Relaxed structures: Ag2ZnGeSe4

In Ag2ZnGeSe4, a fraction x of the Ag atoms was replaced by Cu. Every composition used one cell of 16 atoms with 4 of these sites, and the atoms and the lattice relaxed.

Ag2ZnGeSe4 (Fmm2), relaxed in r2SCAN (VASP):
{"group": "Fmm2", "cell": {"a": 7.964, "b": 7.967, "c": 12.527}, "sites": [["Ag", "8b", 0.25, 0.25, 0.25], ["Ge", "4a", 0, 0, 0.5001], ["Se", "8c", 0, 0.2427, 0.6126], ["Se", "8d", 0.2426, 0, 0.3874], ["Zn", "4a", 0, 0, 0.9999]]}

Ag2ZnGeSe4 (Fmm2), relaxed in PBEsol (VASP):
{"group": "Fmm2", "cell": {"a": 7.968, "b": 7.973, "c": 12.228}, "sites": [["Ag", "8b", 0.25, 0.25, 0.25], ["Ge", "4a", 0, 0, 0.5], ["Se", "8c", 0, 0.2443, 0.6154], ["Se", "8d", 0.2444, 0, 0.3846], ["Zn", "4a", 0, 0, 0]]}

CuAg3Zn2Ge2Se8 (C2), relaxed in PBEsol (VASP):
{"group": "C2", "cell": {"a": 7.983, "b": 11.821, "c": 7.989, "beta": 90.01}, "sites": [["Ag", "2a", 0, 0.0077, 0], ["Ag", "2b", 0, 0.0012, 0.5], ["Ag", "2b", 0, 0.4926, 0.5], ["Cu", "2a", 0, 0.4983, 0], ["Ge", "4c", 0.2478, 0.7499, 0.246], ["Se", "4c", 0.0043, 0.8678, 0.2475], ["Se", "4c", 0.0057, 0.3713, 0.7668], ["Se", "4c", 0.2336, 0.6255, 0.005], ["Se", "4c", 0.2482, 0.6356, 0.4945], ["Zn", "4c", 0.2494, 0.2499, 0.2463]]}

CuAgZnGeSe4 (C2), relaxed in r2SCAN (VASP):
{"group": "C2", "cell": {"a": 8.005, "b": 11.628, "c": 5.661, "beta": 134.99}, "sites": [["Ag", "2b", 0, 0.7502, 0.5], ["Cu", "2b", 0, 0.2497, 0.5], ["Ge", "2a", 0, 0.4999, 0], ["Se", "4c", 0.2278, 0.3788, 0.4871], ["Se", "4c", 0.2411, 0.1212, 0.969], ["Zn", "2a", 0, 0.0002, 0]]}

CuAgZnGeSe4 (C2), relaxed in PBEsol (VASP):
{"group": "C2", "cell": {"a": 7.986, "b": 11.461, "c": 5.648, "beta": 134.98}, "sites": [["Ag", "2b", 0, 0.7501, 0.5], ["Cu", "2b", 0, 0.2499, 0.5], ["Ge", "2a", 0, 0.5, 0], ["Se", "4c", 0.2303, 0.3766, 0.4905], ["Se", "4c", 0.2399, 0.1234, 0.9704], ["Zn", "2a", 0, 0, 0]]}

Cu3AgZn2Ge2Se8 (C2), relaxed in PBEsol (VASP):
{"group": "C2", "cell": {"a": 7.922, "b": 11.276, "c": 7.934, "beta": 90.01}, "sites": [["Ag", "2a", 0, 0.0008, 0], ["Cu", "2a", 0, 0.4948, 0], ["Cu", "2b", 0, 0.0044, 0.5], ["Cu", "2b", 0, 0.4994, 0.5], ["Ge", "4c", 0.2488, 0.75, 0.2534], ["Se", "4c", 0.0032, 0.8744, 0.266], ["Se", "4c", 0.0045, 0.3801, 0.7488], ["Se", "4c", 0.2344, 0.6283, 0.0039], ["Se", "4c", 0.2499, 0.1177, 0.5043], ["Zn", "4c", 0.2482, 0.2498, 0.254]]}
